Crystal record: Pb8Sn2Se6Te3S (Pm)

This crystal was derived from Pb4SnSe3Te2 (R3m; itself made from Pb4SnSe5 by substitution) by replacing 25% of the Te by S in an ordered pattern.

How was it computed?
Structure relaxed by PBEsol in the program VASP. Also run on that structure: the hybrid HSE06 (VASP).

Computing times, on virtual CPUs of a shared Intel Xeon server
Method | k-points | One run
PBEsol (VASP) | 5×3×1 | not given
r2SCAN (GPAW) | 5×3×1 | 25 min on 8 CPUs
MN15 (VASP) | 3×2×1 | not given
HSE06 (VASP) | 3×2×1 | not given
One run is the wall time to compute the 20-atom cell from scratch, at fixed geometry with those k-points, plus any analysis of its bands, orbitals and charges, which differs between methods.

Spin-orbit coupling is left out of the properties listed below, though the crystal holds Pb and Te. The formation energy's elemental references include the S8 molecule.

Where are the atoms?
The crystal is monoclinic (Pm). Its primitive cell in fractional coordinates:
a, b, c = 4.359, 7.521, 17.965 Å; α, β, γ = 98.08°, 90°, 90°
Se 0 0.6979 0.0957
Se 0.5 0.1998 0.0974
Se 0 0.0956 0.2892
Se 0.5 0.5999 0.2974
Se 0 0.3046 0.9128
Se 0.5 0.8026 0.9107
Sn 0 0.0036 0.0059
Sn 0.5 0.5023 0.0057
S 0.5 0.9975 0.4907
Te 0 0.4972 0.4929
Te 0 0.9033 0.7083
Te 0.5 0.3985 0.698
Pb 0.5 0.1099 0.8165
Pb 0 0.6005 0.8139
Pb 0 0.1802 0.59
Pb 0.5 0.7145 0.5963
Pb 0 0.814 0.3953
Pb 0.5 0.2799 0.3901
Pb 0.5 0.8937 0.1952
Pb 0 0.4047 0.1981

What does the calculation predict?
Property | PBEsol | HSE06
Band gap (eV) | 0.02 | 0.42
Formation energy (eV/atom) | −0.457 | n/a
Volume per atom (Å³) | 29.15 | n/a

The PBEsol gap is so narrow that the bands may be crossed or inverted.

What is known of its stability?
At 0 K, the machine-learned potential PET-OMAD-S finds no imaginary vibration in a supercell of 40 atoms. Its PBEsol energy of mixing from Pb4SnSe3Te2 and Pb4SnSe3S2 in the R3m structure is +7 meV/atom.